Computed properties of Ba2CaCdC4O12 (Pm)

This crystal was built from BaCaC2O6 (P21) by replacing 50% of the Ca by Sr in an ordered pattern, then replacing Sr by Cd.

Method
Structure relaxed by r2SCAN in our DFT code. Also run on that structure: the hybrid HSE06 (VASP). Relaxed separately: PBEsol (our DFT code).

Computing times, on virtual CPUs of a shared Intel Xeon server
Method | k-points | One run
r2SCAN (our DFT code) | 4×4×3 | 2.7 min on 2 CPUs
PBEsol (our DFT code) | 4×4×3 | 3 min on 1 CPU
r2SCAN+D4 (our DFT code) | 4×4×3 | 3.4 min on 1 CPU
mBEEF (VASP) | 4×4×3 | not given
RS-DDH (VASP) | 2×3×2 | not given
HSE06 (VASP) | 3×3×2 | not given
One run is the wall time to compute the 20-atom cell from scratch, at fixed geometry with those k-points, plus any analysis of its bands, orbitals and charges, which differs between methods. One run of RS-DDH (VASP) leaves out the run for its permittivity. Semilocal runs correct the energies, forces and stresses of HSE06 (VASP) for a coarse k-mesh, and a single run's time leaves them out.

The formation energy's elemental references include diamond-cubic C. The HSE06 k-mesh is coarse, which can put its gap about 0.05 eV off.

Structure
The crystal is monoclinic (Pm). Its primitive cell in extended XYZ format, in Å:
20
Lattice="6.5766 0 0.0936 0 5.2121 0 -2.3981 0 7.6537" pbc="T T T"
C 0.198 5.184 4.686
C 3.983 2.578 3.11
C 1.362 5.184 0.861
C 2.81 2.578 6.825
O 0.104 5.184 0.963
O 4.064 2.578 6.671
O -0.336 4.069 5.068
O 4.515 1.467 2.725
O -0.336 1.086 5.068
O 4.515 3.688 2.725
O 2.05 1.077 0.847
O 2.127 3.681 6.879
O 1.166 5.184 3.855
O 2.992 2.578 3.913
O 2.05 4.078 0.847
O 2.127 1.474 6.879
Cd -0.084 2.578 6.764
Ca 4.282 5.184 0.998
Ba 0.545 2.578 2.731
Ba 3.652 5.184 5.058

Stability
At 0 K, r2SCAN finds no imaginary vibration at the zone centre, though PBEsol finds it unstable against strain.

Properties
Property | r2SCAN | HSE06 | PBEsol
Band gap (eV) | 4.21 | 5.48 | 3.46
Formation energy (eV/atom) | −2.220 | n/a | −2.107
Volume per atom (Å³) | 13.18 | n/a | 12.99
Mean static permittivity | 9.3 | n/a | 12.5
Harmonic-mean electron mass (m_e) | n/a | n/a | 0.968

In r2SCAN the gap is indirect; the valence edge is mainly O p. The hybrid RS-DDH in the program VASP disagrees on the band gap, giving 7.20 eV.